Relaxed structures: HgZn3Te4

One point defect at a time was put into HgZn3Te4: Te interstitial; F interstitial. The perfect cell has 32 atoms. Its lattice was held, and the atoms relaxed.

HgZn3Te4 (Pmm2), relaxed in LDA (CP2K):
{"group": "Pmm2", "cell": {"a": 4.337, "b": 8.676, "c": 6.132}, "sites": [["Hg", "1c", 0.5, 0, 0.9978], ["Te", "1a", 0, 0, 0.2814], ["Te", "1b", 0, 0.5, 0.2419], ["Te", "2h", 0.5, 0.2634, 0.7393], ["Zn", "1d", 0.5, 0.5, 0.0008], ["Zn", "2g", 0, 0.2585, 0.4999]]}

A neutral Te interstitial in HgZn3Te4 (Pmm2), 32-atom cell, relaxed in r2SCAN (our DFT code):
33
Lattice="8.7923 0 6.2271 -8.7923 0 6.2271 0 -8.8111 -6.2271" pbc="T T T"
Te -0.013 -8.628 -4.344
Zn 0.379 -6.283 -3.07
Te -2.838 -7.767 -2.154
Te 2.568 -6.351 -1.605
Te -1.03 -6.22 -0.88
Hg 1.996 -8.694 -0.222
Hg -6.744 -8.763 0.011
Zn 2.31 -4.303 0.072
Zn -2.084 -4.101 0.102
Te -4.298 -4.41 1.484
Te 4.495 -4.34 1.56
Te 0.152 -4.177 1.63
Te -0.005 -8.751 1.745
Te -4.525 -8.799 1.848
Zn 4.079 -6.497 2.952
Zn -4.111 -6.514 3.093
Zn 0.004 -6.409 3.073
Zn -4.36 -2.299 3.104
Zn 4.451 -2.227 3.204
Zn 0.1 -2.096 3.22
Te 2.1 -6.44 4.632
Te -2.135 -2.549 4.588
Te 6.687 -2.185 4.601
Te -2.059 -6.596 4.668
Te -6.512 -2.261 4.65
Te 2.269 -2.302 4.659
Zn -2.11 -4.556 6.273
Zn 2.254 -4.375 6.255
Hg 6.52 -0.024 6.402
Hg -2.346 -0.579 6.533
Te 0.088 -4.284 7.75
Te 4.159 -0.114 7.846
Zn 0.121 -2.168 9.372

A neutral Te interstitial in HgZn3Te4 (Pmm2), 32-atom cell, relaxed in PBEsol (our DFT code):
33
Lattice="8.7325 0 6.1675 -8.7325 0 6.1675 0 -8.7346 -6.1675" pbc="T T T"
Te -0.047 -8.541 -4.304
Zn 0.375 -6.223 -3.037
Te -2.769 -7.724 -2.18
Te 2.556 -6.303 -1.591
Te -0.979 -6.189 -0.825
Hg 1.989 -8.625 -0.207
Hg -6.716 -8.7 0.032
Zn 2.275 -4.275 0.068
Zn -2.086 -4.083 0.096
Te -4.279 -4.363 1.475
Te 4.455 -4.297 1.534
Te 0.14 -4.136 1.614
Te -0.023 -8.669 1.712
Te -4.515 -8.712 1.836
Zn 4.067 -6.426 2.942
Zn 0.021 -6.355 3.035
Zn -4.069 -6.447 3.066
Zn -4.322 -2.274 3.087
Zn 4.425 -2.209 3.163
Zn 0.096 -2.062 3.195
Te -2.118 -2.528 4.549
Te 6.646 -2.182 4.544
Te -2.029 -6.546 4.624
Te 2.096 -6.399 4.597
Te 2.26 -2.284 4.612
Te -6.466 -2.241 4.608
Zn -2.099 -4.522 6.221
Zn 2.234 -4.343 6.198
Hg 6.462 -0.042 6.311
Hg -2.363 -0.53 6.447
Te 0.082 -4.24 7.676
Te 4.137 -0.101 7.786
Zn 0.129 -2.138 9.277

A neutral Te interstitial in HgZn3Te4 (Pmm2), 32-atom cell, relaxed in LDA (CP2K):
33
Lattice="8.6748 0 6.1319 -8.6748 0 6.1319 0 -8.6759 -6.1319" pbc="T T T"
Te -0.049 -8.481 -4.273
Zn 0.377 -6.177 -3.021
Te -2.767 -7.678 -2.158
Te 2.545 -6.248 -1.587
Te -0.968 -6.145 -0.824
Hg 1.958 -8.558 -0.213
Hg -6.665 -8.636 0.036
Zn 2.269 -4.24 0.07
Zn -2.062 -4.054 0.1
Te -4.247 -4.337 1.46
Te 4.429 -4.272 1.529
Te 0.146 -4.101 1.609
Te -0.028 -8.61 1.713
Te -4.49 -8.657 1.838
Zn 4.03 -6.396 2.914
Zn -4.04 -6.403 3.044
Zn 0.021 -6.306 3.021
Zn -4.295 -2.265 3.063
Zn 4.395 -2.201 3.149
Zn 0.093 -2.045 3.182
Te -2.107 -2.522 4.52
Te 6.604 -2.174 4.514
Te -2.016 -6.497 4.596
Te 2.081 -6.353 4.569
Te 2.244 -2.271 4.587
Te -6.42 -2.225 4.58
Zn -2.083 -4.492 6.191
Zn 2.221 -4.313 6.162
Hg 6.427 -0.042 6.267
Hg -2.35 -0.528 6.408
Te 0.085 -4.208 7.63
Te 4.1 -0.109 7.726
Zn 0.131 -2.126 9.226

A neutral F interstitial in HgZn3Te4 (Pmm2), 32-atom cell, relaxed in r2SCAN (our DFT code):
33
Lattice="8.7923 0 6.2271 -8.7923 0 6.2271 0 -8.8111 -6.2271" pbc="T T T"
Te -0.071 -8.808 -4.454
Zn -0.091 -6.545 -3.065
Te -2.36 -6.499 -1.696
Te 2.14 -6.577 -1.63
Hg -2.251 -8.716 -0.026
Hg 6.53 -8.716 -0.026
Zn -2.321 -4.453 -0.039
Zn 2.14 -4.752 0.286
Te -0.185 -4.324 1.506
Te 4.464 -4.324 1.506
Te -4.455 -4.418 1.55
F 2.14 -6.4 1.687
Te -4.442 -8.808 1.773
Zn 0.332 -6.536 2.884
Zn 3.947 -6.536 2.884
Zn -0.111 -2.251 3.138
Zn 4.39 -2.251 3.138
Zn -4.422 -6.545 3.162
Zn -4.471 -2.306 3.177
Te -2.152 -6.499 4.531
Te 2.14 -2.42 4.566
Te -6.653 -2.492 4.677
Te -2.264 -2.297 4.66
Te 6.544 -2.297 4.66
Te 2.14 -6.576 4.817
Zn -2.192 -4.453 6.188
Hg -6.653 -0.205 6.241
Hg 2.14 -0.113 6.177
Zn 2.14 -4.419 6.313
Te -0.058 -4.418 7.777
Te -0.056 -0.087 7.966
Te 4.335 -0.087 7.966
Zn -0.042 -2.306 9.404

A neutral F interstitial in HgZn3Te4 (Pmm2), 32-atom cell, relaxed in PBEsol (our DFT code):
33
Lattice="8.7325 0 6.1675 -8.7325 0 6.1675 0 -8.7346 -6.1675" pbc="T T T"
Te -0.068 -8.73 -4.417
Zn -0.091 -6.486 -3.036
Te -2.358 -6.454 -1.688
Te 2.125 -6.521 -1.614
Hg -2.232 -8.653 -0.013
Hg 6.483 -8.653 -0.013
Zn -2.312 -4.417 -0.045
Zn 2.125 -4.694 0.276
Te -4.423 -4.377 1.536
Te -0.19 -4.291 1.485
Te 4.44 -4.291 1.485
F 2.125 -6.332 1.68
Te -4.414 -8.73 1.751
Zn 0.287 -6.473 2.887
Zn 3.963 -6.473 2.887
Zn -4.392 -6.486 3.131
Zn -4.444 -2.279 3.147
Zn -0.113 -2.234 3.102
Zn 4.363 -2.234 3.102
Te -2.125 -6.454 4.479
Te 2.125 -2.406 4.514
Te -6.607 -2.48 4.644
Te -2.25 -2.274 4.614
Te 6.5 -2.274 4.614
Te 2.125 -6.519 4.768
Zn -2.17 -4.417 6.122
Hg 2.125 -0.121 6.105
Hg -6.607 -0.194 6.182
Zn 2.125 -4.383 6.258
Te -0.059 -4.377 7.704
Te -0.045 -0.079 7.885
Te 4.296 -0.079 7.885
Zn -0.038 -2.279 9.314

A neutral F interstitial in HgZn3Te4 (Pmm2), 32-atom cell, relaxed in LDA (CP2K):
33
Lattice="8.6748 0 6.1319 -8.6748 0 6.1319 0 -8.6759 -6.1319" pbc="T T T"
Te -0.068 -8.671 -4.385
Zn -0.091 -6.44 -3.018
Te -2.344 -6.409 -1.679
Te 2.111 -6.471 -1.606
Hg -2.219 -8.607 -0.014
Hg 6.441 -8.607 -0.014
Zn -2.296 -4.389 -0.042
Zn 2.111 -4.659 0.271
Te -4.394 -4.347 1.526
Te -0.185 -4.263 1.474
Te 4.407 -4.263 1.474
Te -4.384 -8.671 1.747
F 2.111 -6.293 1.667
Zn 0.279 -6.428 2.869
Zn 3.943 -6.428 2.869
Zn -4.361 -6.44 3.114
Zn -4.417 -2.266 3.128
Zn -0.107 -2.222 3.084
Zn 4.329 -2.222 3.084
Te -2.109 -6.409 4.453
Te 2.111 -2.389 4.491
Te -6.564 -2.465 4.619
Te -2.235 -2.267 4.581
Te 6.457 -2.267 4.581
Te 2.111 -6.468 4.73
Zn -2.156 -4.389 6.09
Hg -6.564 -0.179 6.146
Hg 2.111 -0.11 6.075
Zn 2.111 -4.353 6.22
Te -0.059 -4.347 7.658
Te -0.045 -0.077 7.845
Te 4.267 -0.077 7.845
Zn -0.035 -2.266 9.26
